Relaxed structures: W3MoSe3Te5

One point defect at a time was put into W3MoSe3Te5: Se vacancy (site 2 of 3); Te vacancy (site 2 of 5). The perfect cell has 24 atoms. Its lattice was held, and the atoms relaxed.

A neutral Se vacancy (site 2 of 3) in W3MoSe3Te5 (Cm), 24-atom cell, relaxed in r2SCAN+rVV10:
23
Lattice="1.2432 -3.4474 -5.8398 -1.2432 -3.4474 5.8398 -13.0635 1.7237 -5.6832" pbc="T T T"
Se -10.378 -1.725 -9.188
W -9.202 -1.725 -6.93
Te -11.146 -3.484 -6.234
Te -11.143 0.037 -6.233
Te -4.218 -1.724 -6.027
Te -7.682 -3.446 -5.498
Mo -2.652 -3.449 -4.64
W -9.887 -3.36 -3.799
W -9.885 -0.091 -3.795
Se -11.753 -1.725 -3.357
Se -4.623 -3.448 -3.044
Se -4.623 0.001 -3.045
Se -8.454 -5.171 -2.627
Te -1.227 -3.449 -2.335
W -3.253 -5.171 -1.775
W -3.25 -1.724 -1.777
W -10.409 -1.72 -1.245
Te -5.461 -1.724 -0.196
Te -8.928 -3.447 0.34
Te -1.908 -5.172 0.579
Te -1.905 -1.723 0.577
Mo -3.894 -3.446 1.199
Te -2.473 -3.446 3.504

A neutral Se vacancy (site 2 of 3) in W3MoSe3Te5 (Cm), 24-atom cell, relaxed in rVV10:
23
Lattice="1.2682 -3.5035 -5.9336 -1.2682 -3.5035 5.9336 -13.0794 1.7517 -5.722" pbc="T T T"
Se -10.391 -1.751 -9.291
W -9.195 -1.751 -6.999
Te -11.166 -3.539 -6.286
Te -11.167 0.036 -6.287
Te -4.234 -1.752 -6.118
Te -7.66 -3.504 -5.537
Mo -2.644 -3.506 -4.707
W -9.898 -3.393 -3.795
W -9.898 -0.109 -3.797
Se -11.823 -1.751 -3.372
Se -4.652 -3.504 -3.088
Se -4.652 0 -3.088
Se -8.437 -5.255 -2.626
Te -1.194 -3.505 -2.365
W -3.256 -5.255 -1.797
W -3.253 -1.753 -1.8
W -10.424 -1.752 -1.242
Te -5.502 -1.752 -0.195
Te -8.928 -3.503 0.397
Te -1.891 -5.256 0.598
Te -1.888 -1.751 0.596
Mo -3.911 -3.502 1.227
Te -2.465 -3.502 3.569

A neutral Te vacancy (site 2 of 5) in W3MoSe3Te5 (Cm), 24-atom cell, relaxed in r2SCAN+rVV10:
23
Lattice="1.2432 -3.4474 -5.8398 -1.2432 -3.4474 5.8398 -13.0635 1.7237 -5.6832" pbc="T T T"
Se -10.443 -1.724 -9.155
W -9.232 -1.72 -6.929
Te -11.214 -3.448 -6.252
Te -11.221 0.001 -6.239
Te -4.156 -1.724 -5.979
Te -7.699 -3.446 -5.495
Mo -2.606 -3.554 -4.714
W -9.89 -3.448 -3.866
W -9.885 0.001 -3.861
Se -11.686 -1.723 -3.315
Se -4.553 -3.411 -3.077
Se -4.553 -0.037 -3.077
Se -8.463 -5.168 -2.632
Se -8.466 -1.726 -2.635
Te -1.219 -3.449 -2.341
W -3.226 -5.171 -1.776
W -3.259 -1.724 -1.687
W -10.474 -1.727 -1.089
Te -5.508 -1.724 -0.223
Te -8.939 -3.448 0.349
Te -1.878 -5.171 0.564
Mo -3.849 -3.341 1.126
Te -2.462 -3.446 3.499

A neutral Te vacancy (site 2 of 5) in W3MoSe3Te5 (Cm), 24-atom cell, relaxed in rVV10:
23
Lattice="1.2682 -3.5035 -5.9336 -1.2682 -3.5035 5.9336 -13.0794 1.7517 -5.722" pbc="T T T"
Se -10.468 -1.752 -9.259
W -9.232 -1.747 -6.997
Te -11.247 -3.504 -6.308
Te -11.256 0.001 -6.294
Te -4.164 -1.752 -6.07
Te -7.677 -3.502 -5.535
Mo -2.591 -3.625 -4.789
W -9.906 -3.504 -3.88
W -9.901 0.001 -3.875
Se -11.736 -1.75 -3.326
Se -4.572 -3.466 -3.118
Se -4.572 -0.039 -3.118
Se -8.45 -5.252 -2.627
Se -8.454 -1.754 -2.632
Te -1.184 -3.505 -2.373
W -3.225 -5.256 -1.799
W -3.258 -1.752 -1.689
W -10.499 -1.756 -1.064
Te -5.56 -1.752 -0.223
Te -8.941 -3.505 0.403
Te -1.86 -5.256 0.583
Mo -3.859 -3.384 1.145
Te -2.453 -3.503 3.56
